Monoclinic Ta3SbO10 from first principles

Ta3SbO10 was modelled from Ta3NbO10 (Pm; itself made from Ta2O5 by substitution) by replacing Nb by Sb.

Structure relaxed by PBE in the program VASP. Also run on that structure: the hybrid PBE0@PBE (GPAW). Relaxed separately: the machine-learned potential PET-OMAD-S+D3(BJ).

Computing times, on virtual CPUs of a shared server
Method | k-points | One run
PBE (VASP) | 4×6×3 | not given
TPSS (VASP) | 4×6×3 | not given
PBE0@PBE (GPAW) | 2×4×2 | 6.2 min on 4 CPUs
PET-OMAD-S+D3(BJ) | n/a | under 1 s on 1 CPU
One run is the wall time to compute the 14-atom cell from scratch, at fixed geometry with those k-points, plus any analysis of its bands, orbitals and charges, which differs between methods.

In PBE, the valence edge lies off the points of symmetry and was only roughly located, which at times puts the hole mass 10% or more off.

The crystal is monoclinic (Pm). Its primitive cell in extended XYZ format, in Å:
14
Lattice="-1.9469 0 -6.5688 0 3.8764 0 7.7704 0 -0.0173" pbc="T T T"
O -0.935 1.938 -5.199
O 6.823 1.938 -1.347
O 0.972 0 -5.772
O 4.872 0 -0.865
O 6.781 0 -3.306
O 2.918 1.938 -5.278
O 2.904 1.938 -1.415
O 4.856 0 -5.72
O 0.956 0 -0.828
O 2.887 0 -3.289
Sb 2.914 0 -1.311
Ta -1.004 0 -5.211
Ta 6.783 0 -1.409
Ta 2.922 0 -5.161

At 0 K, PET-OMAD-S+D3(BJ) finds it unstable, with imaginary vibration in a supercell of 56 atoms (down to 78i cm⁻¹).

Property | Method and value
Band gap (eV) | PBE gives 1.55, PBE0@PBE gives 4.03
Formation energy (eV/atom) | PBE gives −2.441
Volume per atom (Å³) | PBE gives 14.14, PET-OMAD-S+D3(BJ) gives 13.67
Bulk modulus (GPa) | PET-OMAD-S+D3(BJ) gives 204
Harmonic-mean electron mass (m_e) | PBE gives 0.976
Harmonic-mean hole mass (m_e) | PBE gives 2.36

In PBE the gap is indirect; the valence edge is mainly O p; the conduction edge is mainly Ta d, Sb s and O p.